Orthorhombic Ca2Ag3VO6 from first principles

The starting structure is that of Na3Ca2TaO6 (Fddd), with Ta replaced by V, and Na replaced by Ag.

Method
VASP relaxed the atoms and the lattice in PBE+U, with PBE PAW potentials (O, Ca_pv, V_pv, Ag), a 520 eV cutoff, Gaussian smearing of 0.05 eV, U = 3.25 eV on V d and 4×4×4 k-points along the computed cell's own vectors. r2SCAN was run once at that geometry, with no U, from the same starting spins. The spins are collinear and spin–orbit coupling is left out, so no moment has an orbital part. An atom's moment is the part within a sphere round it, so the atoms' moments needn't add up to the cell's.

Computing times, on virtual CPUs of a shared server
Method | k-points | Work | Runs | Total CPU time
PBE+U (VASP) | 4×4×4 | 1 cell of 24 atoms, relaxed | 3 | 2 h
r2SCAN (VASP) | 4×4×4 | 1 cell of 24 atoms, fixed geometry | 1 | 93 min
A total includes any relaxation, mostly from another method's geometry, and further runs for band edges, spin states, other properties or references, whose cells and meshes can differ.

A machine-learned potential finds that the relaxed structure, once disturbed, distorts and gains about 44 meV per atom or more. The PBE+U formation energy is against the pure elements, each relaxed by the same method but with no U on V. It includes the fitted corrections of Wang et al. (2021) that the Materials Project uses: −0.687 eV for each O and −1.700 eV for each V. In a test on known compounds, such values lay typically 0.05 eV per atom from measured enthalpies, and over 0.18 in one case of ten. It doesn't show whether the crystal is stable against other compounds.

Structure
The crystal is orthorhombic, Fddd (No. 70, origin choice 1), with a = 6.871 Å, b = 9.527 Å, c = 19.350 Å. These and the sites are of the conventional cell, and the computed one has 24 atoms.

Element | Site | Position | Spin moment in PBE+U (μB) | Spin moment in r2SCAN (μB)
O | 16f | 0, 0.2982, 0 | 0.00 | 0.00
O | 32h | 0.1970, 0.0045, 0.5716 | 0.00 | 0.00
Ca | 16g | 0, 0, 0.3273 | 0.00 | 0.00
V | 8b | 0, 0, 1/2 | 0.00 | 0.00
Ag | 8a | 0, 0, 0 | 0.00 | 0.00
Ag | 16g | 0, 0, 0.1545 | 0.00 | 0.00

Results
Net spin moment of the 24-atom cell: PBE+U gives 0.00 μB, r2SCAN gives 0.00 μB
Formation energy: PBE+U gives −1.868 eV/atom
Volume: PBE+U gives 13.19 Å³ per atom

In PBE+U the state given has no atom with a moment of 0.1 μB or more, and a gap at the computed k-points. Its spins started with sizes of 3 μB on V. The crystal was first relaxed from a start with parallel spins, and one other pattern of signs was then tried at that geometry. That ended with much the same moments as the first. An order that wasn't tried may lie lower. The relaxation kept the symmetry of the atoms and their starting spins. Any distortions of under 0.02 Å were then averaged out.